Relaxed structures: HfWTi2O8

Biaxial strain was applied to HfWTi2O8 in the (001) plane. Positive strain is tensile. Indices refer to the conventional cell of the ordered crystal (C222). On the tetragonal axes of the simpler crystal in which Hf and W aren't told apart, (001) is of the type {110}. The atoms and the rest of the lattice relaxed, so that the only stress is the imposed one.

HfWTi2O8 (C222), +1% biaxial strain in the (001) plane, spin-polarized, relaxed in PBEsol (VASP):
{"group": "C222", "cell": {"a": 5.574, "b": 9.839, "c": 5.448}, "sites": [["Hf", "2c", 0, 0.5, 0.5], ["O", "4g", 0, 0.2005, 0], ["O", "4h", 0, 0.288, 0.5], ["O", "8l", 0.2454, 0.0446, 0.2432], ["Ti", "4k", 0.25, 0.25, 0.2581], ["W", "2a", 0, 0, 0]]}

HfWTi2O8 (C222), +2% biaxial strain in the (001) plane, spin-polarized, relaxed in PBEsol (VASP):
{"group": "C222", "cell": {"a": 5.629, "b": 9.937, "c": 5.378}, "sites": [["Hf", "2c", 0, 0.5, 0.5], ["O", "4g", 0, 0.1991, 0], ["O", "4h", 0, 0.2896, 0.5], ["O", "8l", 0.2453, 0.0457, 0.243], ["Ti", "4k", 0.25, 0.25, 0.2579], ["W", "2a", 0, 0, 0]]}

HfWTi2O8 (C222), +3% biaxial strain in the (001) plane, spin-polarized, relaxed in PBEsol (VASP):
{"group": "C222", "cell": {"a": 5.684, "b": 10.034, "c": 5.308}, "sites": [["Hf", "2c", 0, 0.5, 0.5], ["O", "4g", 0, 0.1976, 0], ["O", "4h", 0, 0.2912, 0.5], ["O", "8l", 0.2452, 0.0468, 0.2429], ["Ti", "4k", 0.25, 0.25, 0.2577], ["W", "2a", 0, 0, 0]]}

HfWTi2O8 (C222), +3% biaxial strain in the (001) plane, other dimensions held, spin-polarized, relaxed in PBEsol (VASP):
{"group": "C222", "cell": {"a": 5.684, "b": 10.034, "c": 5.516}, "sites": [["Hf", "2c", 0, 0.5, 0.5], ["O", "4g", 0, 0.1968, 0], ["O", "4h", 0, 0.2913, 0.5], ["O", "8l", 0.2444, 0.0458, 0.2433], ["Ti", "4k", 0.25, 0.25, 0.2595], ["W", "2a", 0, 0, 0]]}
